Cubic MgFeIr2 from first principles

The starting structure is a calculated one from the Open Quantum Materials Database.

Method
VASP relaxed the cell in PBEsol, with PBE PAW potentials (Mg, Fe, Ir), a 450 eV cutoff, Gaussian smearing of 0.1 eV. That geometry also served for the hybrid HSE06 (VASP). A copy was also relaxed with the machine-learned potential PET-OMat-S and r2SCAN (GPAW).

Computing times, on virtual CPUs of a shared Intel Xeon server
Method | k-points | One run
PBEsol (VASP) | 11×11×11 | not given
r2SCAN (GPAW) | 11×11×11 | 3.4 min on 8 CPUs
HSE06 (VASP) | 10×10×10 | not given
PET-OMat-S | n/a | under 1 s on 1 CPU
PBEsol+DMFT (w2dynamics) | 18×18×18 | not given
One run is the wall time to compute the 4-atom cell from scratch, at fixed geometry with those k-points, plus any analysis of its bands, orbitals and charges, which differs between methods. HSE06 (VASP) takes its exact exchange from every second k-point along each axis. DMFT's k-points and times are for primitive cells, which can have fewer atoms, and one run covers its bands and all the iterations of its loop.

HSE06 tends to make a metal's bands too wide and its moments too large, so a GGA is often nearer to measurement. The density of states is a broadened average over interpolated bands, and can be 20% or more from the value at the Fermi level itself. Bulk MgFeIr2 was computed with parallel spins. At its relaxed geometry under PBEsol, one antiparallel start ends about 25 meV per magnetic atom higher, and no other order was tried.

Structure
The crystal is cubic (Fm-3m). Its primitive cell in extended XYZ format, in Å:
4
Lattice="0 3.0162 3.0162 3.0162 0 3.0162 3.0162 3.0162 0" pbc="T T T"
Mg 0 0 0
Fe 3.016 3.016 3.016
Ir 1.508 1.508 1.508
Ir 4.524 4.524 4.524

Stability
At 0 K, PBEsol finds no imaginary vibration at the zone centre.

Properties
Property | Method and value
Formation energy (eV/atom) | PBEsol gives −0.098, PET-OMat-S gives −0.169, r2SCAN gives −0.281
Spin moment per atom (μB) | PBEsol gives 1.01, HSE06 gives 1.06, r2SCAN gives 1.05
Volume per atom (Å³) | PBEsol gives 13.72, PET-OMat-S gives 14.21, r2SCAN gives 14.01
Bulk modulus (GPa) | PBEsol gives 215, PET-OMat-S gives 204, r2SCAN gives 208
Density of states at E_F (states/eV per atom) | PBEsol gives 0.51, HSE06 gives 0.27, r2SCAN gives 0.37
Shear modulus (GPa) | PBEsol gives 101, PET-OMat-S gives 96, r2SCAN gives 107

It has no band gap in PBEsol, and the states at the Fermi level are mainly Ir d and Fe d. It has none in HSE06 either. Dynamical mean-field theory (PBEsol+DMFT in w2dynamics; U = 6.6 eV and J = 0.82 eV on Fe d) describes the paramagnet at 600 K. Such results depend on U and J. The paramagnet is a bad metal, in which d electrons of Fe scatter too strongly to form quasiparticles, so it has no mass enhancement. It has unscreened d moments of up to 2.8 μB.